Relaxed structures: La2AgSi2

In La2AgSi2, a fraction x of the Ag atoms was replaced by Au. Every composition used one cell of 10 atoms with 2 of these sites, and the atoms and the lattice relaxed.

La2AgSi2 (C2/m), relaxed in r2SCAN (VASP):
{"group": "C2/m", "cell": {"a": 11.226, "b": 4.478, "c": 11.151, "beta": 119.1}, "sites": [["Ag", "4i", 0.061, 0.5, 0.8168], ["La", "4i", 0.1073, 0, 0.4115], ["La", "4i", 0.2121, 0.5, 0.1514], ["Si", "4i", 0.037, 0, 0.917], ["Si", "4i", 0.1101, 0.5, 0.6083]]}

La2AgSi2 (C2/m), relaxed in WC (SIESTA):
{"group": "C2/m", "cell": {"a": 11.095, "b": 4.447, "c": 11.094, "beta": 119.67}, "sites": [["Ag", "4i", 0.0678, 0.5, 0.8201], ["La", "4i", 0.1061, 0, 0.4099], ["La", "4i", 0.2101, 0.5, 0.1545], ["Si", "4i", 0.04, 0, 0.9185], ["Si", "4i", 0.1132, 0.5, 0.6099]]}

La4AgAuSi4 (Cm), relaxed in WC (SIESTA):
{"group": "Cm", "cell": {"a": 11.156, "b": 4.404, "c": 11.068, "beta": 119.07}, "sites": [["Ag", "2a", 0.4367, 0, 0.182], ["Au", "2a", 0.0618, 0.5, 0.8166], ["La", "2a", 0.1071, 0, 0.4097], ["La", "2a", 0.212, 0.5, 0.1522], ["La", "2a", 0.2874, 0, 0.8464], ["La", "2a", 0.391, 0.5, 0.5907], ["Si", "2a", 0.0392, 0, 0.9168], ["Si", "2a", 0.1099, 0.5, 0.6095], ["Si", "2a", 0.3881, 0, 0.3905], ["Si", "2a", 0.4669, 0.5, 0.0856]]}

La2AuSi2 (C2/m), relaxed in PBEsol (VASP):
{"group": "C2/m", "cell": {"a": 11.162, "b": 4.335, "c": 10.991, "beta": 118.98}, "sites": [["Au", "4i", 0.053, 0.5, 0.8133], ["La", "4i", 0.1163, 0, 0.4152], ["La", "4i", 0.2158, 0.5, 0.1506], ["Si", "4i", 0.0331, 0, 0.9132], ["Si", "4i", 0.105, 0.5, 0.6116]]}

La2AuSi2 (C2/m), relaxed in WC (SIESTA):
{"group": "C2/m", "cell": {"a": 11.194, "b": 4.371, "c": 11.037, "beta": 118.51}, "sites": [["Au", "4i", 0.0603, 0.5, 0.8163], ["La", "4i", 0.1095, 0, 0.409], ["La", "4i", 0.2136, 0.5, 0.1518], ["Si", "4i", 0.0332, 0, 0.9133], ["Si", "4i", 0.1091, 0.5, 0.6093]]}
